Relaxed structures: UCo2Si2

Biaxial strain was applied to UCo2Si2 in the (001) plane. Positive strain is tensile. Indices refer to the conventional cell of the ordered crystal (I4/mmm). The atoms and the rest of the lattice relaxed, so that the only stress is the imposed one.

UCo2Si2 (Fmmm), +1% biaxial strain in the (001) plane, spin-polarized, relaxed in PBEsol:
{"group": "Cmmm", "cell": {"a": 5.477, "b": 9.358, "c": 5.473}, "sites": [["Co", "8m", 0.25, 0.25, 0.2505], ["Si", "4i", 0, 0.3745, 0], ["Si", "4j", 0, 0.1254, 0.5], ["U", "2a", 0, 0, 0], ["U", "2c", 0, 0.5, 0.5]]}

UCo2Si2 (Fmmm), +1% biaxial strain in the (001) plane, spin-polarized, relaxed in r2SCAN (doubtful):
{"group": "Cmmm", "cell": {"a": 5.689, "b": 9.192, "c": 5.684}, "sites": [["Co", "8m", 0.25, 0.25, 0.251], ["Si", "4i", 0, 0.3686, 0], ["Si", "4j", 0, 0.1315, 0.5], ["U", "2a", 0, 0, 0], ["U", "2c", 0, 0.5, 0.5]]}

UCo2Si2 (Fmmm), +2% biaxial strain in the (001) plane, spin-polarized, relaxed in PBEsol:
{"group": "Cmmm", "cell": {"a": 5.532, "b": 9.247, "c": 5.527}, "sites": [["Co", "8m", 0.25, 0.25, 0.2506], ["Si", "4i", 0, 0.373, 0], ["Si", "4j", 0, 0.1269, 0.5], ["U", "2a", 0, 0, 0], ["U", "2c", 0, 0.5, 0.5]]}

UCo2Si2 (Fmmm), +2% biaxial strain in the (001) plane, spin-polarized, relaxed in r2SCAN (doubtful):
{"group": "Cmmm", "cell": {"a": 5.745, "b": 9.135, "c": 5.741}, "sites": [["Co", "8m", 0.25, 0.25, 0.2511], ["Si", "4i", 0, 0.3678, 0], ["Si", "4j", 0, 0.1323, 0.5], ["U", "2a", 0, 0, 0], ["U", "2c", 0, 0.5, 0.5]]}

UCo2Si2 (Fmmm), +3% biaxial strain in the (001) plane, spin-polarized, relaxed in PBEsol:
{"group": "Cmmm", "cell": {"a": 5.586, "b": 9.164, "c": 5.581}, "sites": [["Co", "8m", 0.25, 0.25, 0.2507], ["Si", "4i", 0, 0.3719, 0], ["Si", "4j", 0, 0.128, 0.5], ["U", "2a", 0, 0, 0], ["U", "2c", 0, 0.5, 0.5]]}

UCo2Si2 (Fmmm), +3% biaxial strain in the (001) plane, spin-polarized, relaxed in r2SCAN (doubtful):
{"group": "Cmmm", "cell": {"a": 5.802, "b": 9.081, "c": 5.797}, "sites": [["Co", "8m", 0.25, 0.25, 0.2514], ["Si", "4i", 0, 0.367, 0], ["Si", "4j", 0, 0.133, 0.5], ["U", "2a", 0, 0, 0], ["U", "2c", 0, 0.5, 0.5]]}

UCo2Si2 (Fmmm), +3% biaxial strain in the (001) plane, other dimensions held, spin-polarized, relaxed in PBEsol:
{"group": "Cmmm", "cell": {"a": 5.586, "b": 9.481, "c": 5.581}, "sites": [["Co", "8m", 0.25, 0.25, 0.2506], ["Si", "4i", 0, 0.3725, 0], ["Si", "4j", 0, 0.1274, 0.5], ["U", "2a", 0, 0, 0], ["U", "2c", 0, 0.5, 0.5]]}

UCo2Si2 (Fmmm), +3% biaxial strain in the (001) plane, other dimensions held, spin-polarized, relaxed in r2SCAN (doubtful):
{"group": "Cmmm", "cell": {"a": 5.802, "b": 9.254, "c": 5.797}, "sites": [["Co", "8m", 0.25, 0.25, 0.2513], ["Si", "4i", 0, 0.3668, 0], ["Si", "4j", 0, 0.1332, 0.5], ["U", "2a", 0, 0, 0], ["U", "2c", 0, 0.5, 0.5]]}
